Relaxed structures: TiNbCN

Films of TiNbCN were cut with (001), (100) or (110) faces. Each has the bulk's composition, and bare surfaces. Indices refer to the conventional cell of the ordered crystal (C2/m). On the tetragonal axes of the simpler crystal in which C and N aren't told apart, (001) is of the type {101}, (100) is of the type {001} and (110) is of the type {101}. The in-plane lattice was held at the bulk's, and all atoms relaxed.

TiNbCN (C2/m), relaxed in r2SCAN:
{"group": "C2/m", "cell": {"a": 9.785, "b": 4.358, "c": 8.759, "beta": 116.58}, "sites": [["C", "4i", 0.1228, 0.5, 0.6871], ["C", "4i", 0.128, 0, 0.4386], ["N", "4i", 0.1168, 0.5, 0.1814], ["N", "4i", 0.1325, 0, 0.9419], ["Nb", "4i", 0.1239, 0, 0.1919], ["Nb", "4i", 0.1245, 0, 0.6841], ["Ti", "4i", 0.1251, 0.5, 0.4418], ["Ti", "4i", 0.1274, 0.5, 0.9303]]}

TiNbCN (C2/m), relaxed in PBEsol:
{"group": "C2/m", "cell": {"a": 9.716, "b": 4.33, "c": 8.688, "beta": 116.57}, "sites": [["C", "4i", 0.1225, 0.5, 0.6867], ["C", "4i", 0.1281, 0, 0.4388], ["N", "4i", 0.1175, 0.5, 0.1821], ["N", "4i", 0.1322, 0, 0.9413], ["Nb", "4i", 0.1238, 0, 0.1901], ["Nb", "4i", 0.1246, 0, 0.6853], ["Ti", "4i", 0.1251, 0.5, 0.4404], ["Ti", "4i", 0.127, 0.5, 0.9323]]}

TiNbCN (C2/m), relaxed in r2SCAN+rVV10:
{"group": "C2/m", "cell": {"a": 9.768, "b": 4.352, "c": 8.741, "beta": 116.58}, "sites": [["C", "4i", 0.1227, 0.5, 0.687], ["C", "4i", 0.1281, 0, 0.4386], ["N", "4i", 0.1169, 0.5, 0.1813], ["N", "4i", 0.1326, 0, 0.9419], ["Nb", "4i", 0.1239, 0, 0.1915], ["Nb", "4i", 0.1245, 0, 0.6843], ["Ti", "4i", 0.1251, 0.5, 0.4415], ["Ti", "4i", 0.1272, 0.5, 0.9307]]}

The (001) surface of TiNbCN (C2/m), 15.5 Å film, relaxed in r2SCAN:
32
Lattice="4.358 0 0 -2.179 4.8927 0 0 0 27.6268" pbc="T T F"
N 0 1.394 6.479
Ti 2.179 1.358 6.688
N 0 4.505 7.444
Nb 2.179 4.521 7.594
C 2.179 2.417 8.384
Nb 0 2.571 8.408
C 0 0.476 9.402
Ti 2.179 0.516 9.495
Ti 2.179 3.376 10.38
C 0 3.455 10.37
Nb 0 1.456 11.339
C 2.179 1.497 11.377
Nb 0 4.386 12.27
N 2.179 4.354 12.397
Ti 2.179 2.4 13.255
N 0 2.4 13.364
N 2.179 0.535 14.262
Ti 0 0.535 14.371
N 2.179 3.474 15.23
Nb 0 3.442 15.357
C 0 1.438 16.25
Nb 2.179 1.479 16.288
Ti 2.179 4.452 17.247
C 0 4.372 17.256
Ti 0 2.419 18.132
C 2.179 2.459 18.225
Nb 2.179 0.364 19.219
C 0 0.518 19.243
Nb 2.179 3.306 20.032
N 0 3.323 20.183
Ti 0 1.577 20.938
N 2.179 1.541 21.148

The (001) surface of TiNbCN (C2/m), 15.5 Å film, relaxed in PBEsol:
32
Lattice="4.3304 0 0 -2.1652 4.8577 0 0 0 27.6268" pbc="T T F"
N 0 1.39 6.529
Ti 2.165 1.35 6.737
N 0 4.462 7.488
Nb 2.165 4.478 7.631
C 2.165 2.399 8.441
Nb 0 2.534 8.445
C 0 0.473 9.44
Ti 2.165 0.506 9.52
C 0 3.43 10.399
Ti 2.165 3.362 10.412
Nb 0 1.454 11.366
C 2.165 1.486 11.391
Nb 0 4.358 12.307
N 2.165 4.325 12.402
Ti 2.165 2.391 13.277
N 0 2.382 13.363
Ti 0 0.523 14.35
N 2.165 0.532 14.264
N 2.165 3.446 15.224
Nb 0 3.413 15.32
C 0 1.427 16.236
Nb 2.165 1.46 16.261
C 0 4.341 17.228
Ti 2.165 4.41 17.214
Ti 0 2.408 18.107
C 2.165 2.441 18.187
Nb 2.165 0.38 19.182
C 0 0.515 19.186
Nb 2.165 3.294 19.995
N 0 3.31 20.139
Ti 0 1.564 20.89
N 2.165 1.524 21.098

The (001) surface of TiNbCN (C2/m), 15.5 Å film, relaxed in r2SCAN+rVV10:
32
Lattice="4.3516 0 0 -2.1758 4.8839 0 0 0 27.6268" pbc="T T F"
N 0 1.395 6.488
Ti 2.176 1.358 6.695
N 0 4.496 7.453
Nb 2.176 4.51 7.601
C 2.176 2.412 8.395
Nb 0 2.563 8.419
C 0 0.475 9.41
Ti 2.176 0.515 9.5
C 0 3.45 10.377
Ti 2.176 3.373 10.387
Nb 0 1.455 11.345
C 2.176 1.495 11.381
Nb 0 4.378 12.277
N 2.176 4.346 12.401
Ti 2.176 2.397 13.259
N 0 2.395 13.365
N 2.176 0.535 14.261
Ti 0 0.532 14.368
N 2.176 3.467 15.226
Nb 0 3.435 15.35
C 0 1.434 16.246
Nb 2.176 1.475 16.282
C 0 4.364 17.25
Ti 2.176 4.441 17.24
Ti 0 2.415 18.126
C 2.176 2.455 18.217
Nb 2.176 0.366 19.208
C 0 0.518 19.232
Nb 2.176 3.303 20.026
N 0 3.318 20.174
Ti 0 1.572 20.932
N 2.176 1.535 21.139

The (100) surface of TiNbCN (C2/m), 8.7 Å film, relaxed in r2SCAN:
32
Lattice="8.7591 0 0 0 4.358 0 0 0 19.647" pbc="T T F"
C 3.264 2.179 6.439
C 5.489 0 6.484
N 7.701 2.179 6.496
N 1.08 0 6.622
Ti 5.446 2.179 6.648
Nb 3.317 0 6.702
Nb 7.606 0 6.667
Ti 1.17 2.179 6.695
N 1.099 2.179 8.64
C 7.673 0 8.718
C 5.476 2.179 8.672
Ti 1.078 0 8.783
N 3.28 0 8.754
Ti 5.481 0 8.788
Nb 3.325 2.179 8.751
Nb 7.63 2.179 8.775
N 1.102 0 10.893
Ti 3.305 0 10.864
C 5.469 0 10.929
Ti 7.661 0 10.859
Nb 1.058 2.179 10.896
Nb 5.512 2.179 10.872
N 3.283 2.179 11.008
C 7.665 2.179 10.975
Nb 1.065 0 12.945
N 3.303 0 13.025
Nb 5.535 0 12.98
Ti 3.212 2.179 12.952
Ti 7.695 2.179 12.999
C 7.653 0 13.163
C 1.118 2.179 13.208
N 5.44 2.179 13.151

The (100) surface of TiNbCN (C2/m), 8.7 Å film, relaxed in PBEsol:
32
Lattice="8.6885 0 0 0 4.3304 0 0 0 19.647" pbc="T T F"
C 5.438 0 6.507
C 3.239 2.165 6.467
N 7.632 2.165 6.512
N 1.067 0 6.619
Nb 3.275 0 6.721
Nb 7.557 0 6.686
Ti 1.144 2.165 6.714
Ti 5.41 2.165 6.669
C 7.608 0 8.732
N 1.086 2.165 8.659
C 5.43 2.165 8.683
Ti 1.079 0 8.782
N 3.256 0 8.761
Ti 5.43 0 8.789
Nb 3.287 2.165 8.764
Nb 7.575 2.165 8.778
N 1.091 0 10.886
Ti 3.268 0 10.865
C 5.428 0 10.915
Ti 7.606 0 10.858
Nb 1.06 2.165 10.883
Nb 5.461 2.165 10.869
N 3.261 2.165 10.988
C 7.606 2.165 10.964
Nb 1.072 0 12.926
Ti 3.203 2.165 12.933
N 3.28 0 13.028
Nb 5.478 0 12.961
Ti 7.625 2.165 12.978
C 7.597 0 13.14
N 5.404 2.165 13.135
C 1.108 2.165 13.18

The (100) surface of TiNbCN (C2/m), 8.7 Å film, relaxed in r2SCAN+rVV10:
32
Lattice="8.7413 0 0 0 4.3516 0 0 0 19.647" pbc="T T F"
C 3.257 2.176 6.441
C 5.477 0 6.487
N 7.686 2.176 6.499
N 1.076 0 6.625
Nb 3.307 0 6.705
Nb 7.594 0 6.67
Ti 1.164 2.176 6.697
Ti 5.436 2.176 6.65
N 1.096 2.176 8.642
C 7.657 0 8.721
C 5.465 2.176 8.673
Ti 1.077 0 8.785
N 3.273 0 8.755
Ti 5.468 0 8.788
Nb 3.315 2.176 8.753
Nb 7.616 2.176 8.777
N 1.1 0 10.892
Ti 3.296 0 10.862
C 5.458 0 10.926
Ti 7.647 0 10.859
Nb 1.058 2.176 10.894
Nb 5.499 2.176 10.87
N 3.277 2.176 11.005
C 7.65 2.176 10.974
Nb 1.066 0 12.942
N 3.297 0 13.022
Nb 5.521 0 12.977
Ti 3.21 2.176 12.95
Ti 7.678 2.176 12.997
N 5.428 2.176 13.148
C 7.637 0 13.16
C 1.117 2.176 13.206

The (110) surface of TiNbCN (C2/m), 7.8 Å film, relaxed in r2SCAN:
32
Lattice="5.356 0.0021 0 -1.7786 7.9932 0 0 0 19.7911" pbc="T T F"
C 3.22 4.566 6.412
N 1.406 0.562 6.533
Nb 2.36 2.556 6.664
Nb -1.255 6.543 6.666
C 0.411 5.834 7.439
N 4.005 1.795 7.479
Ti -0.549 3.847 7.554
Ti 1.181 7.87 7.612
Ti 0.292 1.079 8.307
C 1.311 3.008 8.313
N 3.107 7.018 8.331
Ti 2.168 5.033 8.354
N 2.204 0.226 9.391
C 3.977 4.219 9.391
Nb 3.11 2.282 9.492
Nb -0.47 6.16 9.525
Nb 0.497 3.426 10.266
Nb 2.273 7.306 10.299
N 4.958 1.368 10.4
C 1.406 5.368 10.401
Ti 3.215 4.555 11.438
Ti 1.514 0.513 11.484
N 2.276 2.569 11.46
C -1.284 6.577 11.478
Ti 4.202 1.717 12.179
Ti 0.576 5.738 12.237
N 1.378 7.793 12.312
C -0.384 3.751 12.352
Nb 1.282 3.042 13.125
Nb 3.023 7.031 13.127
N 0.4 1.03 13.258
C 2.163 5.021 13.379

The (110) surface of TiNbCN (C2/m), 7.8 Å film, relaxed in PBEsol:
32
Lattice="5.3184 0.0005 0 -1.7685 7.9298 0 0 0 19.7911" pbc="T T F"
C 3.19 4.525 6.445
N 1.396 0.558 6.532
Nb 2.337 2.518 6.686
Nb -1.246 6.507 6.685
C 0.419 5.777 7.448
N 3.987 1.777 7.49
Ti -0.54 3.81 7.573
Ti 1.187 7.8 7.624
Ti 0.302 1.057 8.349
C 1.305 2.982 8.336
N 3.087 6.955 8.35
Ti 2.162 4.99 8.377
N 2.174 0.221 9.393
C 3.947 4.185 9.398
Nb 3.095 2.235 9.492
Nb -0.457 6.119 9.513
Nb 0.481 3.39 10.278
Nb 2.247 7.274 10.299
N 4.936 1.358 10.398
C 1.395 5.324 10.393
Ti 1.491 0.522 11.442
N 2.256 2.554 11.441
Ti 3.181 4.519 11.414
C -1.281 6.527 11.455
Ti 4.156 1.709 12.167
Ti 0.564 5.699 12.219
C -0.395 3.732 12.343
N 1.356 7.732 12.302
Nb 1.27 3.002 13.106
Nb 3.005 6.991 13.105
N 0.396 1.02 13.259
C 2.153 4.984 13.346

The (110) surface of TiNbCN (C2/m), 7.8 Å film, relaxed in r2SCAN+rVV10:
32
Lattice="5.3466 0.0014 0 -1.7764 7.9775 0 0 0 19.7911" pbc="T T F"
C 3.211 4.556 6.414
N 1.401 0.562 6.533
Nb 2.352 2.549 6.665
Nb -1.255 6.533 6.666
C 0.412 5.821 7.441
N 3.997 1.791 7.483
Ti -0.546 3.837 7.555
Ti 1.183 7.853 7.611
Ti 0.294 1.073 8.313
C 1.309 3.001 8.317
N 3.101 7.003 8.334
Ti 2.166 5.022 8.358
N 2.199 0.226 9.39
C 3.969 4.21 9.39
Nb 3.104 2.274 9.494
Nb -0.469 6.149 9.523
Nb 0.495 3.417 10.268
Nb 2.268 7.294 10.297
N 4.95 1.364 10.401
C 1.403 5.358 10.401
Ti 3.206 4.546 11.433
Ti 1.508 0.516 11.478
N 2.272 2.564 11.457
C -1.283 6.566 11.474
Ti 4.189 1.714 12.18
Ti 0.572 5.73 12.237
N 1.375 7.777 12.308
C -0.386 3.745 12.35
Nb 1.281 3.034 13.125
Nb 3.02 7.019 13.126
N 0.401 1.027 13.258
C 2.161 5.012 13.377
